Crystal record: Pb4GeSe4Te (R3m)

Pb4GeSe4Te was modelled from Pb4SnSe4Te (R3m; itself made from Pb4SnS4Te by substitution) by replacing Sn by Ge.

PBEsol: plane-wave DFT (VASP), gave the structure
HSE06: hybrid DFT (VASP), at the PBEsol geometry
PET-OMAD-S: machine-learned potential, relaxed for itself
LAK: meta-GGA DFT (VASP), at the PBEsol geometry

Computing times, on virtual CPUs of a shared Intel Xeon server
Method | k-points | One run
PBEsol (VASP) | 6×6×6 | 5.3 min on 1 CPU
LAK (VASP) | 6×6×6 | 44 min on 4 CPUs
HSE06 (VASP) | 3×3×3 | 5.8 min on 16 CPUs
PET-OMAD-S | n/a | under 1 s on 1 CPU
One run is the wall time to compute the 10-atom cell from scratch, at fixed geometry with those k-points, plus any analysis of its bands, orbitals and charges, which differs between methods.

Spin-orbit coupling is left out of the properties listed below, though the crystal holds Pb and Te.

The crystal is trigonal (R3m). Its primitive cell in POSCAR format:
Pb4GeSe4Te
1.0
2.1386 -3.7041 0
4.2771 0 0
-2.1387 1.2348 17.6139
Se Ge Te Pb
4 1 1 4
Direct
0.6992 0.6992 0.0977
0.1 0.1 0.2999
0.5008 0.5008 0.5025
0.9018 0.9018 0.7053
0.5974 0.5974 0.7921
0.2938 0.2938 0.8814
0.0006 0.0006 0.0018
0.4013 0.4013 0.204
0.8021 0.8021 0.4063
0.203 0.203 0.6089

Ge has 3 Se at 2.90 and 3 Te at 2.93 Å.

Property | Method and value
Band gap (eV) | PBEsol gives 0.25, HSE06 gives 0.66, LAK gives 0.82
Formation energy (eV/atom) | PBEsol gives −0.438, PET-OMAD-S gives −0.431
Volume per atom (Å³) | PBEsol gives 27.91, PET-OMAD-S gives 27.91
Bulk modulus (GPa) | PET-OMAD-S gives 46
Harmonic-mean electron mass (m_e) | LAK gives 0.167

The PBEsol gap is so narrow that the bands may be crossed or inverted. The tight-binding model GFN1-xTB has no result, as it failed a test of convergence.

At 0 K, PET-OMAD-S finds no imaginary vibration in a supercell of 40 atoms.